Relaxed structures: TiS2

In TiS2, every Ti atom was replaced by Zr, Nb, Hf or Ta. Each began in the structure of TiS2, and the atoms and the lattice relaxed within its symmetry.

ZrS2 (P-3m1), relaxed in PBE+D3(BJ) (GPAW):
{"group": "P-3m1", "cell": {"a": 3.629, "c": 5.7}, "sites": [["S", "2d", "1/3", "2/3", 0.2561], ["Zr", "1a", 0, 0, 0]]}

ZrS2 (P-3m1), relaxed in LDA (VASP):
{"group": "P-3m1", "cell": {"a": 3.598, "c": 5.655}, "sites": [["S", "2d", "1/3", "2/3", 0.2572], ["Zr", "1a", 0, 0, 0]]}

ZrS2 (P-3m1), relaxed in optB88-vdW (SIESTA):
{"group": "P-3m1", "cell": {"a": 3.669, "c": 5.813}, "sites": [["S", "2d", "1/3", "2/3", 0.2522], ["Zr", "1a", 0, 0, 0]]}

HfS2 (P-3m1), relaxed in optB88-vdW (SIESTA):
{"group": "P-3m1", "cell": {"a": 3.634, "c": 5.812}, "sites": [["Hf", "1a", 0, 0, 0], ["S", "2d", "1/3", "2/3", 0.2501]]}

ZrS2 (P-3m1), held on the lattice of TiS2, relaxed in optB88-vdW (SIESTA):
{"group": "P-3m1", "cell": {"a": 3.416, "c": 5.703}, "sites": [["S", "2d", "1/3", "2/3", 0.2749], ["Zr", "1a", 0, 0, 0]]}
